Relaxed structures: YScSb4

Biaxial strain was applied to YScSb4 in the (100) plane. Positive strain is tensile. Indices refer to the conventional cell of the ordered crystal (Amm2). The atoms and the rest of the lattice relaxed, so that the only stress is the imposed one.

YScSb4 (Amm2), -1.2% biaxial strain in the (100) plane, relaxed in PBE (Quantum ESPRESSO):
{"group": "Amm2", "cell": {"a": 4.468, "b": 4.262, "c": 16.312}, "sites": [["Sb", "2a", 0, 0, 0.4347], ["Sb", "2a", 0, 0, 0.7455], ["Sb", "2b", 0.5, 0, 0.2463], ["Sb", "2b", 0.5, 0, 0.5716], ["Sc", "2a", 0, 0, 0.1052], ["Y", "2b", 0.5, 0, 0.8968]]}

YScSb4 (Amm2), -2.4% biaxial strain in the (100) plane, relaxed in PBE (Quantum ESPRESSO):
{"group": "Amm2", "cell": {"a": 4.612, "b": 4.21, "c": 16.114}, "sites": [["Sb", "2a", 0, 0, 0.4421], ["Sb", "2a", 0, 0, 0.7458], ["Sb", "2b", 0.5, 0, 0.245], ["Sb", "2b", 0.5, 0, 0.5659], ["Sc", "2a", 0, 0, 0.104], ["Y", "2b", 0.5, 0, 0.8972]]}

YScSb4 (Amm2), -3.6% biaxial strain in the (100) plane, relaxed in PBE (Quantum ESPRESSO):
{"group": "Amm2", "cell": {"a": 4.68, "b": 4.158, "c": 15.916}, "sites": [["Sb", "2a", 0, 0, 0.4433], ["Sb", "2a", 0, 0, 0.7463], ["Sb", "2b", 0.5, 0, 0.2443], ["Sb", "2b", 0.5, 0, 0.5652], ["Sc", "2a", 0, 0, 0.1033], ["Y", "2b", 0.5, 0, 0.8976]]}

YScSb4 (Amm2), -3.6% biaxial strain in the (100) plane, other dimensions held, relaxed in PBE (Quantum ESPRESSO):
{"group": "Amm2", "cell": {"a": 4.394, "b": 4.158, "c": 15.916}, "sites": [["Sb", "2a", 0, 0, 0.435], ["Sb", "2a", 0, 0, 0.7462], ["Sb", "2b", 0.5, 0, 0.246], ["Sb", "2b", 0.5, 0, 0.5716], ["Sc", "2a", 0, 0, 0.1032], ["Y", "2b", 0.5, 0, 0.898]]}
